Relaxed structures: Ti3MoSe4Te4

The amount of Bi in Ti3MoSe4Te4 was varied, by putting it in place of one Te atom (site 1 of 4) in cells of 48 and 12 atoms. In each cell the atoms and the lattice relaxed.

Ti3MoSe4Te4 (P3m1), relaxed in rev-vdW-DF2 (Quantum ESPRESSO):
{"group": "P3m1", "cell": {"a": 3.541, "c": 26.705}, "sites": [["Mo", "1b", "1/3", "2/3", 0.6273], ["Se", "1b", "1/3", "2/3", 0.8165], ["Se", "1b", "1/3", "2/3", 0.9361], ["Se", "1c", "2/3", "1/3", 0.053], ["Se", "1c", "2/3", "1/3", 0.5687], ["Te", "1b", "1/3", "2/3", 0.309], ["Te", "1b", "1/3", "2/3", 0.4479], ["Te", "1c", "2/3", "1/3", 0.181], ["Te", "1c", "2/3", "1/3", 0.6964], ["Ti", "1b", "1/3", "2/3", 0.109], ["Ti", "1c", "2/3", "1/3", 0.3783], ["Ti", "1c", "2/3", "1/3", 0.8767]]}

Bi substituting for Te (site 1 of 4) in Ti3MoSe4Te4 (P3m1), 6.25% Bi, relaxed in rev-vdW-DF2 (Quantum ESPRESSO):
{"group": "P3m1", "cell": {"a": 7.043, "c": 26.957}, "sites": [["Bi", "1a", 0, 0, 0.4576], ["Mo", "1a", 0, 0, 0.6293], ["Mo", "3d", 0.5002, 0.0005, 0.6292], ["Se", "1a", 0, 0, 0.8173], ["Se", "1a", 0, 0, 0.9362], ["Se", "1c", "2/3", "1/3", 0.0524], ["Se", "1c", "2/3", "1/3", 0.5707], ["Se", "3d", 0, 0.5, 0.9362], ["Se", "3d", 0.1665, 0.333, 0.5709], ["Se", "3d", 0.1667, 0.3334, 0.0523], ["Se", "3d", 0.5, 0, 0.8173], ["Te", "1a", 0, 0, 0.3073], ["Te", "1c", "2/3", "1/3", 0.1797], ["Te", "1c", "2/3", "1/3", 0.698], ["Te", "3d", 0.0002, 0.5001, 0.3068], ["Te", "3d", 0.1666, 0.3332, 0.1797], ["Te", "3d", 0.1668, 0.3335, 0.698], ["Te", "3d", 0.5008, 0.0016, 0.4467], ["Ti", "1a", 0, 0, 0.1079], ["Ti", "1c", "2/3", "1/3", 0.376], ["Ti", "1c", "2/3", "1/3", 0.8771], ["Ti", "3d", 0.1667, 0.3333, 0.8771], ["Ti", "3d", 0.168, 0.336, 0.3747], ["Ti", "3d", 0.5, 0, 0.1081]]}

Bi substituting for Te (site 1 of 4) in Ti3MoSe4Te4 (P3m1), 25% Bi, relaxed in rev-vdW-DF2 (Quantum ESPRESSO):
12
Lattice="3.5021 0 0 -1.751 3.0329 0 0 0 27.2907" pbc="T T T"
Se 1.751 1.011 1.399
Ti 0 2.022 2.909
Te 1.751 1.011 4.847
Te 0 2.022 8.252
Ti 1.751 1.011 10.052
Bi 0 2.022 12.351
Se 1.751 1.011 15.681
Mo 0 2.022 17.262
Te 1.751 1.011 19.121
Se 0 2.022 22.348
Ti 1.751 1.011 23.962
Se 0 2.022 25.561
